Relaxed structures: ScLuTa2O8

A uniaxial stress strained ScLuTa2O8 along [001]. Positive strain is tensile. Indices refer to the conventional cell of the ordered crystal (P2). The atoms and the rest of the lattice relaxed, so that the only stress is the imposed one.

ScLuTa2O8 (P2), -1.5% uniaxial strain along [001], relaxed in PBE (VASP):
{"group": "P2", "cell": {"a": 4.969, "b": 5.809, "c": 5.137, "beta": 91.99}, "sites": [["Lu", "1b", 0, 0.8117, 0.5], ["O", "2e", 0.2374, 0.1201, 0.3421], ["O", "2e", 0.2406, 0.8883, 0.8582], ["O", "2e", 0.2771, 0.3955, 0.8088], ["O", "2e", 0.2944, 0.5982, 0.3094], ["Sc", "1a", 0, 0.1861, 0], ["Ta", "1c", 0.5, 0.6781, 0], ["Ta", "1d", 0.5, 0.3198, 0.5]]}

ScLuTa2O8 (P2), +1.5% uniaxial strain along [001], relaxed in PBE (VASP):
{"group": "P2", "cell": {"a": 4.906, "b": 5.776, "c": 5.294, "beta": 92.47}, "sites": [["Lu", "1b", 0, 0.8167, 0.5], ["O", "2e", 0.2367, 0.1229, 0.3428], ["O", "2e", 0.2384, 0.8853, 0.8594], ["O", "2e", 0.2775, 0.3919, 0.8067], ["O", "2e", 0.2948, 0.6025, 0.3071], ["Sc", "1a", 0, 0.1804, 0], ["Ta", "1c", 0.5, 0.6724, 0], ["Ta", "1d", 0.5, 0.3255, 0.5]]}

ScLuTa2O8 (P2), +3% uniaxial strain along [001], relaxed in PBE (VASP):
{"group": "P2", "cell": {"a": 4.875, "b": 5.762, "c": 5.372, "beta": 92.7}, "sites": [["Lu", "1b", 0, 0.8194, 0.5], ["O", "2e", 0.2362, 0.1245, 0.3433], ["O", "2e", 0.2372, 0.8835, 0.86], ["O", "2e", 0.278, 0.3899, 0.8059], ["O", "2e", 0.2953, 0.6049, 0.3062], ["Sc", "1a", 0, 0.1773, 0], ["Ta", "1c", 0.5, 0.6693, 0], ["Ta", "1d", 0.5, 0.3285, 0.5]]}

ScLuTa2O8 (P2), +3% uniaxial strain along [001], other dimensions held, relaxed in PBE (VASP):
{"group": "P2", "cell": {"a": 4.937, "b": 5.791, "c": 5.372, "beta": 92.3}, "sites": [["Lu", "1b", 0, 0.8202, 0.5], ["O", "2e", 0.236, 0.1267, 0.3442], ["O", "2e", 0.2373, 0.8811, 0.8606], ["O", "2e", 0.2805, 0.3887, 0.8079], ["O", "2e", 0.2977, 0.6057, 0.3082], ["Sc", "1a", 0, 0.1774, 0], ["Ta", "1c", 0.5, 0.6699, 0], ["Ta", "1d", 0.5, 0.3281, 0.5]]}
